Relaxed structures: CsRbAu2

Films of CsRbAu2 were cut with (010) or (110) faces. Each has the bulk's composition, and bare surfaces. Indices refer to the conventional cell of the ordered crystal (Amm2). The in-plane lattice was held at the bulk's, and all atoms relaxed.

CsRbAu2 (Amm2), relaxed in PBEsol:
{"group": "Amm2", "cell": {"a": 4.892, "b": 4.901, "c": 12.139}, "sites": [["Au", "2a", 0, 0, 0.3002], ["Au", "2b", 0.5, 0, 0.412], ["Cs", "2a", 0, 0, 0.0034], ["Rb", "2b", 0.5, 0, 0.7159]]}

The (010) surface of CsRbAu2 (Amm2), 12.3 Å film, relaxed in r2SCAN:
20
Lattice="12.5332 0 0 0 4.9425 0 0 0 22.8018" pbc="T T F"
Cs 6.638 0 6.431
Au 11.381 2.471 6.628
Au 10.084 0 6.713
Rb 2.278 2.471 6.678
Au 3.739 0 8.73
Au 5.238 2.471 8.709
Cs 0 0 9.048
Rb 9.035 2.471 9.021
Cs 6.232 0 11.401
Au 9.896 0 11.401
Rb 2.845 2.471 11.401
Au 11.546 2.471 11.401
Cs 0 0 13.754
Rb 9.035 2.471 13.781
Au 3.739 0 14.072
Au 5.238 2.471 14.093
Au 10.084 0 16.089
Rb 2.278 2.471 16.124
Au 11.381 2.471 16.174
Cs 6.638 0 16.371

The (010) surface of CsRbAu2 (Amm2), 12.3 Å film, relaxed in PBEsol:
20
Lattice="12.1387 0 0 0 4.8915 0 0 0 22.8018" pbc="T T F"
Cs 6.429 0 6.485
Rb 2.217 2.446 6.679
Au 10.989 2.446 6.683
Au 9.803 0 6.769
Au 3.666 0 8.739
Au 5.035 2.446 8.731
Cs 0.032 0 9.088
Rb 8.702 2.446 9.059
Cs 6.039 0 11.401
Au 9.641 0 11.401
Rb 2.74 2.446 11.401
Au 11.13 2.446 11.401
Cs 0.032 0 13.714
Rb 8.702 2.446 13.743
Au 3.666 0 14.063
Au 5.035 2.446 14.071
Au 9.803 0 16.033
Rb 2.217 2.446 16.123
Au 10.989 2.446 16.119
Cs 6.429 0 16.317

The (110) surface of CsRbAu2 (Amm2), 12.1 Å film, relaxed in r2SCAN:
28
Lattice="12.5332 0 0 0 6.983 0 0 0 23.3863" pbc="T T F"
Cs 6.093 5.131 6.247
Rb 8.965 1.632 6.573
Au 5.392 1.699 6.692
Au 9.707 5.191 6.717
Cs 0.025 3.48 8.031
Au 11.549 6.962 8.189
Rb 2.725 0.012 8.253
Au 3.675 3.468 8.269
Au 10.016 1.765 9.934
Au 5.288 5.275 9.873
Cs 6.32 1.783 10.042
Rb 9.04 5.243 10.014
Rb 2.785 3.478 11.693
Au 11.598 3.478 11.693
Cs 0.031 6.97 11.693
Au 3.716 6.97 11.693
Cs 6.32 5.173 13.344
Rb 9.04 1.713 13.372
Au 5.288 1.681 13.513
Au 10.016 5.191 13.453
Au 3.675 3.488 15.118
Rb 2.725 6.944 15.133
Au 11.549 6.977 15.197
Cs 0.025 3.476 15.356
Au 9.707 1.765 16.669
Au 5.392 5.257 16.694
Rb 8.965 5.324 16.813
Cs 6.093 1.825 17.139

The (110) surface of CsRbAu2 (Amm2), 12.1 Å film, relaxed in PBEsol:
28
Lattice="12.1387 0 0 0 6.9243 0 0 0 23.3863" pbc="T T F"
Cs 5.924 5.112 6.335
Rb 8.689 1.649 6.584
Au 5.208 1.702 6.753
Au 9.449 5.164 6.778
Cs 0.047 3.459 8.084
Au 11.144 6.907 8.236
Rb 2.603 0.023 8.27
Au 3.606 3.442 8.302
Au 9.756 1.758 9.941
Au 5.058 5.237 9.907
Cs 6.137 1.773 10.048
Rb 8.716 5.209 10.029
Rb 2.656 3.449 11.693
Au 11.168 3.449 11.693
Cs 0.043 6.911 11.693
Au 3.648 6.911 11.693
Cs 6.137 5.124 13.338
Rb 8.716 1.689 13.358
Au 9.756 5.139 13.446
Au 5.058 1.66 13.479
Au 3.606 3.456 15.084
Rb 2.603 6.874 15.116
Au 11.144 6.914 15.15
Cs 0.047 3.438 15.303
Au 9.449 1.734 16.609
Au 5.208 5.195 16.633
Rb 8.689 5.248 16.802
Cs 5.924 1.786 17.051
